Relaxed structures: MnRh

In MnRh, one Rh atom in 16 was replaced by Ni, Ru or Au. All runs used one cell of 32 atoms, in which the atoms and the lattice relaxed.

Ni substituting for Rh in MnRh (Pm-3m), 1 in 16, spin-polarized, relaxed in PBEsol:
{"group": "Fm-3m", "cell": {"a": 11.931}, "sites": [["Mn", "32f", 0.1238, 0.1238, 0.1238], ["Mn", "32f", 0.1254, 0.1254, 0.3746], ["Ni", "4a", 0, 0, 0], ["Rh", "4b", 0, 0, 0.5], ["Rh", "8c", 0.25, 0.25, 0.25], ["Rh", "24d", 0, 0.25, 0.25], ["Rh", "24e", 0, 0, 0.2495]]}

Ni substituting for Rh in MnRh (Pm-3m), 1 in 16, spin-polarized, relaxed in r2SCAN:
{"group": "Fm-3m", "cell": {"a": 12.073}, "sites": [["Mn", "32f", 0.1239, 0.1239, 0.1239], ["Mn", "32f", 0.1253, 0.1253, 0.3747], ["Ni", "4a", 0, 0, 0], ["Rh", "4b", 0, 0, 0.5], ["Rh", "8c", 0.25, 0.25, 0.25], ["Rh", "24d", 0, 0.25, 0.25], ["Rh", "24e", 0, 0, 0.249]]}

Ru substituting for Rh in MnRh (Pm-3m), 1 in 16, spin-polarized, relaxed in PBEsol:
{"group": "Fm-3m", "cell": {"a": 11.939}, "sites": [["Mn", "32f", 0.1247, 0.1247, 0.1247], ["Mn", "32f", 0.1249, 0.1249, 0.3751], ["Rh", "4b", 0, 0, 0.5], ["Rh", "8c", 0.25, 0.25, 0.25], ["Rh", "24d", 0, 0.25, 0.25], ["Rh", "24e", 0, 0, 0.2492], ["Ru", "4a", 0, 0, 0]]}

Ru substituting for Rh in MnRh (Pm-3m), 1 in 16, spin-polarized, relaxed in r2SCAN:
{"group": "Fm-3m", "cell": {"a": 12.086}, "sites": [["Mn", "32f", 0.1249, 0.1249, 0.3751], ["Mn", "32f", 0.125, 0.125, 0.125], ["Rh", "4b", 0, 0, 0.5], ["Rh", "8c", 0.25, 0.25, 0.25], ["Rh", "24d", 0, 0.25, 0.25], ["Rh", "24e", 0, 0, 0.2486], ["Ru", "4a", 0, 0, 0]]}

Au substituting for Rh in MnRh (Pm-3m), 1 in 16, spin-polarized, relaxed in PBEsol:
{"group": "Fm-3m", "cell": {"a": 12.003}, "sites": [["Au", "4a", 0, 0, 0], ["Mn", "32f", 0.1249, 0.1249, 0.3751], ["Mn", "32f", 0.1273, 0.1273, 0.1273], ["Rh", "4b", 0, 0, 0.5], ["Rh", "8c", 0.25, 0.25, 0.25], ["Rh", "24d", 0, 0.25, 0.25], ["Rh", "24e", 0, 0, 0.2499]]}

Au substituting for Rh in MnRh (Pm-3m), 1 in 16, spin-polarized, relaxed in r2SCAN:
{"group": "Fm-3m", "cell": {"a": 12.146}, "sites": [["Au", "4a", 0, 0, 0], ["Mn", "32f", 0.1248, 0.1248, 0.3752], ["Mn", "32f", 0.1275, 0.1275, 0.1275], ["Rh", "4b", 0, 0, 0.5], ["Rh", "8c", 0.25, 0.25, 0.25], ["Rh", "24d", 0, 0.25, 0.25], ["Rh", "24e", 0, 0, 0.2495]]}
